Relaxed structures: RbZnF3

In RbZnF3, every Zn atom was replaced by Mg or Cd. Each began in the structure of RbZnF3, and the atoms and the lattice relaxed within its symmetry.

RbZnF3 (Pm-3m), relaxed in PBE+D3(BJ) (VASP):
{"group": "Pm-3m", "cell": {"a": 4.159}, "sites": [["F", "3c", 0, 0.5, 0.5], ["Rb", "1a", 0, 0, 0], ["Zn", "1b", 0.5, 0.5, 0.5]]}

RbZnF3 (Pm-3m), relaxed in r2SCAN+D4 (our DFT code):
{"group": "Pm-3m", "cell": {"a": 4.098}, "sites": [["F", "3c", 0, 0.5, 0.5], ["Rb", "1a", 0, 0, 0], ["Zn", "1b", 0.5, 0.5, 0.5]]}

RbZnF3 (Pm-3m), relaxed in vdW-DF (SIESTA):
{"group": "Pm-3m", "cell": {"a": 4.249}, "sites": [["F", "3c", 0, 0.5, 0.5], ["Rb", "1a", 0, 0, 0], ["Zn", "1b", 0.5, 0.5, 0.5]]}

RbMgF3 (Pm-3m), relaxed in r2SCAN+D4 (our DFT code):
{"group": "Pm-3m", "cell": {"a": 4.052}, "sites": [["F", "3c", 0, 0.5, 0.5], ["Mg", "1b", 0.5, 0.5, 0.5], ["Rb", "1a", 0, 0, 0]]}

RbMgF3 (Pm-3m), relaxed in vdW-DF (SIESTA):
{"group": "Pm-3m", "cell": {"a": 4.197}, "sites": [["F", "3c", 0, 0.5, 0.5], ["Mg", "1b", 0.5, 0.5, 0.5], ["Rb", "1a", 0, 0, 0]]}

RbCdF3 (Pm-3m), relaxed in PBE+D3(BJ) (VASP):
{"group": "Pm-3m", "cell": {"a": 4.47}, "sites": [["Cd", "1b", 0.5, 0.5, 0.5], ["F", "3c", 0, 0.5, 0.5], ["Rb", "1a", 0, 0, 0]]}

RbCdF3 (Pm-3m), relaxed in r2SCAN+D4 (our DFT code):
{"group": "Pm-3m", "cell": {"a": 4.406}, "sites": [["Cd", "1b", 0.5, 0.5, 0.5], ["F", "3c", 0, 0.5, 0.5], ["Rb", "1a", 0, 0, 0]]}

RbCdF3 (Pm-3m), relaxed in vdW-DF (SIESTA):
{"group": "Pm-3m", "cell": {"a": 4.55}, "sites": [["Cd", "1b", 0.5, 0.5, 0.5], ["F", "3c", 0, 0.5, 0.5], ["Rb", "1a", 0, 0, 0]]}

RbCdF3 (Pm-3m), held on the lattice of RbZnF3, relaxed in PBEsol (Quantum ESPRESSO):
{"group": "Pm-3m", "cell": {"a": 4.105}, "sites": [["Cd", "1b", 0.5, 0.5, 0.5], ["F", "3c", 0, 0.5, 0.5], ["Rb", "1a", 0, 0, 0]]}

RbCdF3 (Pm-3m), held on the lattice of RbZnF3, relaxed in r2SCAN+D4 (our DFT code):
{"group": "Pm-3m", "cell": {"a": 4.098}, "sites": [["Cd", "1b", 0.5, 0.5, 0.5], ["F", "3c", 0, 0.5, 0.5], ["Rb", "1a", 0, 0, 0]]}

RbCdF3 (Pm-3m), held on the lattice of RbZnF3, relaxed in vdW-DF (SIESTA):
{"group": "Pm-3m", "cell": {"a": 4.249}, "sites": [["Cd", "1b", 0.5, 0.5, 0.5], ["F", "3c", 0, 0.5, 0.5], ["Rb", "1a", 0, 0, 0]]}
